Relaxed structures: Ag3AsS4

Shear strain was applied to Ag3AsS4 between [100] and [010]. The strain is the decrease of the right angle between them, in hundredths of a radian. Only the atoms relaxed in the strained cells.

Ag3AsS4 (Pmn21), +2.25% shear strain between [100] and [010], relaxed in HSE06 (VASP):
{"group": "P2_1", "cell": {"a": 6.991, "b": 6.655, "c": 7.909, "beta": 91.29}, "sites": [["Ag", "2a", 0.1449, 0.4822, 0.2475], ["Ag", "2a", 0.3119, 0.9565, 0.0118], ["Ag", "2a", 0.3193, 0.9592, 0.4917], ["As", "2a", 0.1825, 0.4739, 0.7512], ["S", "2a", 0.1072, 0.0942, 0.2493], ["S", "2a", 0.186, 0.1473, 0.7482], ["S", "2a", 0.3305, 0.5801, 0.5269], ["S", "2a", 0.3349, 0.5774, 0.9796]]}

Ag3AsS4 (Pmn21), +2.25% shear strain between [100] and [010], relaxed in PBEsol (VASP):
{"group": "P2_1", "cell": {"a": 6.87, "b": 6.54, "c": 7.743, "beta": 91.29}, "sites": [["Ag", "2a", 0.1476, 0.4857, 0.2469], ["Ag", "2a", 0.3122, 0.9546, 0.0128], ["Ag", "2a", 0.3197, 0.9572, 0.4892], ["As", "2a", 0.1806, 0.4733, 0.7511], ["S", "2a", 0.1171, 0.1019, 0.2486], ["S", "2a", 0.1855, 0.1359, 0.7473], ["S", "2a", 0.3356, 0.5824, 0.5189], ["S", "2a", 0.3408, 0.5799, 0.9872]]}

Ag3AsS4 (Pmn21), +4.5% shear strain between [100] and [010], relaxed in HSE06 (VASP):
{"group": "P2_1", "cell": {"a": 6.993, "b": 6.655, "c": 7.91, "beta": 92.58}, "sites": [["Ag", "2a", 0.1448, 0.4823, 0.245], ["Ag", "2a", 0.3082, 0.9552, 0.0129], ["Ag", "2a", 0.3228, 0.9602, 0.4936], ["As", "2a", 0.1827, 0.474, 0.7524], ["S", "2a", 0.1073, 0.0942, 0.2486], ["S", "2a", 0.1857, 0.1474, 0.7463], ["S", "2a", 0.3285, 0.5814, 0.53], ["S", "2a", 0.3373, 0.5762, 0.9831]]}

Ag3AsS4 (Pmn21), +4.5% shear strain between [100] and [010], relaxed in PBEsol (VASP):
{"group": "P2_1", "cell": {"a": 6.871, "b": 6.54, "c": 7.744, "beta": 92.58}, "sites": [["Ag", "2a", 0.1471, 0.485, 0.2435], ["Ag", "2a", 0.3085, 0.9536, 0.013], ["Ag", "2a", 0.3239, 0.9586, 0.4907], ["As", "2a", 0.1805, 0.4735, 0.7521], ["S", "2a", 0.1174, 0.1015, 0.2472], ["S", "2a", 0.185, 0.1362, 0.7445], ["S", "2a", 0.3328, 0.5837, 0.5217], ["S", "2a", 0.3433, 0.5789, 0.9903]]}

Ag3AsS4 (Pmn21), +6.75% shear strain between [100] and [010], relaxed in HSE06 (VASP):
{"group": "P2_1", "cell": {"a": 6.995, "b": 6.655, "c": 7.913, "beta": 93.87}, "sites": [["Ag", "2a", 0.1449, 0.4821, 0.243], ["Ag", "2a", 0.3046, 0.9541, 0.0142], ["Ag", "2a", 0.3263, 0.9611, 0.4961], ["As", "2a", 0.1826, 0.4741, 0.7537], ["S", "2a", 0.1074, 0.0942, 0.2481], ["S", "2a", 0.185, 0.1476, 0.7446], ["S", "2a", 0.3268, 0.5827, 0.5336], ["S", "2a", 0.3396, 0.575, 0.9864]]}

Ag3AsS4 (Pmn21), +6.75% shear strain between [100] and [010], relaxed in PBEsol (VASP):
{"group": "P2_1", "cell": {"a": 6.873, "b": 6.54, "c": 7.747, "beta": 93.87}, "sites": [["Ag", "2a", 0.1466, 0.4846, 0.2406], ["Ag", "2a", 0.3044, 0.9522, 0.0129], ["Ag", "2a", 0.3275, 0.9597, 0.4922], ["As", "2a", 0.1807, 0.4737, 0.7532], ["S", "2a", 0.1175, 0.1013, 0.2458], ["S", "2a", 0.1843, 0.1366, 0.7416], ["S", "2a", 0.3305, 0.5851, 0.5246], ["S", "2a", 0.346, 0.5777, 0.9936]]}
